Relaxed structures: TiCuAl

In TiCuAl, every Ti atom was replaced by Zr or Nb. Each began in the structure of TiCuAl, and the atoms and the lattice relaxed within its symmetry.

TiCuAl (P63/mmc), relaxed in PBEsol (our DFT code):
{"group": "P6_3/mmc", "cell": {"a": 4.212, "c": 5.59}, "sites": [["Al", "2d", "1/3", "2/3", 0.75], ["Cu", "2c", "1/3", "2/3", 0.25], ["Ti", "2a", 0, 0, 0]]}

TiCuAl (P63/mmc), relaxed in vdW-DF3-opt1 (Quantum ESPRESSO):
{"group": "P6_3/mmc", "cell": {"a": 4.21, "c": 5.594}, "sites": [["Al", "2d", "1/3", "2/3", 0.75], ["Cu", "2c", "1/3", "2/3", 0.25], ["Ti", "2a", 0, 0, 0]]}

TiCuAl (P63/mmc), relaxed in LDA (SIESTA):
{"group": "P6_3/mmc", "cell": {"a": 4.181, "c": 5.495}, "sites": [["Al", "2d", "1/3", "2/3", 0.75], ["Cu", "2c", "1/3", "2/3", 0.25], ["Ti", "2a", 0, 0, 0]]}

ZrCuAl (P63/mmc), unstable to distortion according to a learned potential, relaxed in PBEsol (our DFT code):
{"group": "P6_3/mmc", "cell": {"a": 4.241, "c": 6.341}, "sites": [["Al", "2d", "1/3", "2/3", 0.75], ["Cu", "2c", "1/3", "2/3", 0.25], ["Zr", "2a", 0, 0, 0]]}

ZrCuAl (P63/mmc), unstable to distortion according to a learned potential, relaxed in vdW-DF3-opt1 (Quantum ESPRESSO):
{"group": "P6_3/mmc", "cell": {"a": 4.237, "c": 6.37}, "sites": [["Al", "2d", "1/3", "2/3", 0.75], ["Cu", "2c", "1/3", "2/3", 0.25], ["Zr", "2a", 0, 0, 0]]}

ZrCuAl (P63/mmc), unstable to distortion according to a learned potential, relaxed in LDA (SIESTA):
{"group": "P6_3/mmc", "cell": {"a": 4.205, "c": 6.284}, "sites": [["Al", "2d", "1/3", "2/3", 0.75], ["Cu", "2c", "1/3", "2/3", 0.25], ["Zr", "2a", 0, 0, 0]]}

NbCuAl (P63/mmc), unstable to distortion according to a learned potential, relaxed in PBEsol (our DFT code):
{"group": "P6_3/mmc", "cell": {"a": 4.182, "c": 5.852}, "sites": [["Al", "2d", "1/3", "2/3", 0.75], ["Cu", "2c", "1/3", "2/3", 0.25], ["Nb", "2a", 0, 0, 0]]}

NbCuAl (P63/mmc), unstable to distortion according to a learned potential, relaxed in vdW-DF3-opt1 (Quantum ESPRESSO):
{"group": "P6_3/mmc", "cell": {"a": 4.181, "c": 5.87}, "sites": [["Al", "2d", "1/3", "2/3", 0.75], ["Cu", "2c", "1/3", "2/3", 0.25], ["Nb", "2a", 0, 0, 0]]}

NbCuAl (P63/mmc), unstable to distortion according to a learned potential, relaxed in LDA (SIESTA):
{"group": "P6_3/mmc", "cell": {"a": 4.151, "c": 5.802}, "sites": [["Al", "2d", "1/3", "2/3", 0.75], ["Cu", "2c", "1/3", "2/3", 0.25], ["Nb", "2a", 0, 0, 0]]}

ZrCuAl (P63/mmc), held on the lattice of TiCuAl, relaxed in r2SCAN (our DFT code):
{"group": "P6_3/mmc", "cell": {"a": 4.217, "c": 5.666}, "sites": [["Al", "2d", "1/3", "2/3", 0.75], ["Cu", "2c", "1/3", "2/3", 0.25], ["Zr", "2a", 0, 0, 0]]}

ZrCuAl (P63/mmc), held on the lattice of TiCuAl, relaxed in PBEsol (our DFT code):
{"group": "P6_3/mmc", "cell": {"a": 4.212, "c": 5.591}, "sites": [["Al", "2d", "1/3", "2/3", 0.75], ["Cu", "2c", "1/3", "2/3", 0.25], ["Zr", "2a", 0, 0, 0]]}

ZrCuAl (P63/mmc), held on the lattice of TiCuAl, relaxed in vdW-DF3-opt1 (Quantum ESPRESSO):
{"group": "P6_3/mmc", "cell": {"a": 4.21, "c": 5.594}, "sites": [["Al", "2d", "1/3", "2/3", 0.75], ["Cu", "2c", "1/3", "2/3", 0.25], ["Zr", "2a", 0, 0, 0]]}

ZrCuAl (P63/mmc), held on the lattice of TiCuAl, relaxed in LDA (SIESTA):
{"group": "P6_3/mmc", "cell": {"a": 4.181, "c": 5.495}, "sites": [["Al", "2d", "1/3", "2/3", 0.75], ["Cu", "2c", "1/3", "2/3", 0.25], ["Zr", "2a", 0, 0, 0]]}
